Ca2BiNbO6 (R-3)

Ca2BiNbO6 was modelled from Ba2BiNbO6 (R-3) by replacing Ba by Ca.

Our DFT code relaxed the cell in r2SCAN, with our DFT code's soft PAW datasets, plane waves to 500 eV, Gaussian smearing of 0.02 eV. That geometry also served for the hybrid HSE06 (VASP). A copy was also relaxed with PBEsol (our DFT code).

Computing times, on virtual CPUs of a shared AMD EPYC server
Method | k-points | One run
r2SCAN (our DFT code) | 5×5×5 | 26 s on 1 CPU
PBEsol (our DFT code) | 5×5×5 | 15 s on 1 CPU
SCAN (VASP) | 5×5×5 | not given
HLE17 (VASP) | 5×5×5 | not given
HSE06 (VASP) | 3×3×3 | not given
MN12-SX (VASP) | 3×3×3 | not given
HSE06+BSE (VASP) | 6×6×6 | not given
One run is the wall time to compute the 10-atom cell from scratch, at fixed geometry with those k-points, plus any analysis of its bands, orbitals and charges, which differs between methods. The time of a method with +BSE in its name includes its semilocal bands and screening, but not the run whose gap it borrows.

Spin-orbit coupling is left out of the properties listed below, though the crystal holds Bi.

Property | Method and value
Band gap (eV) | r2SCAN gives 2.39, HSE06 gives 3.12, PBEsol gives 2.04
Formation energy (eV/atom) | r2SCAN gives −2.670, PBEsol gives −2.536
Volume per atom (Å³) | r2SCAN gives 14.06, PBEsol gives 13.92
Mean static permittivity | PBEsol gives 147.5
Bulk modulus (GPa) | PBEsol gives 131
Harmonic-mean hole mass (m_e) | r2SCAN gives 0.52, PBEsol gives 0.51

In r2SCAN the gap is direct; the valence edge is mainly O p and Bi s; the conduction edge is mainly Nb d and Bi p. In VASP, PBEsol gives a mean static permittivity of 126.8 (while in our DFT code it gives 147.5). Excitons were added by the Bethe-Salpeter equation (HSE06+BSE, in VASP), on r2SCAN bands moved rigidly to the gap of HSE06. The equation's k-mesh and limited bands can put its refractive index 5% off, or 10% near the absorption edge. HSE06's gap is often 1 to 3 eV too narrow in a wide-gap crystal, and about 1 eV in a thin film, which puts the excitons too low by as much, and an index up to 15% too high. In HSE06+BSE, the mean refractive index at 589 nm is 2.59.

At 0 K, r2SCAN finds a vibration that is very soft or unstable, though PBEsol finds no imaginary vibration at the zone centre.

data_Ca2BiNbO6
_symmetry_space_group_name_H-M 'R-3'
_symmetry_Int_Tables_number 148
_cell_length_a 5.868
_cell_length_b 5.868
_cell_length_c 14.148
_cell_angle_alpha 90
_cell_angle_beta 90
_cell_angle_gamma 120
loop_
_atom_site_label
_atom_site_fract_x
_atom_site_fract_y
_atom_site_fract_z
O1 0.0463 0.4089 0.2508
Nb1 0 0 0.5
Ca1 0 0 0.2764
Bi1 0 0 0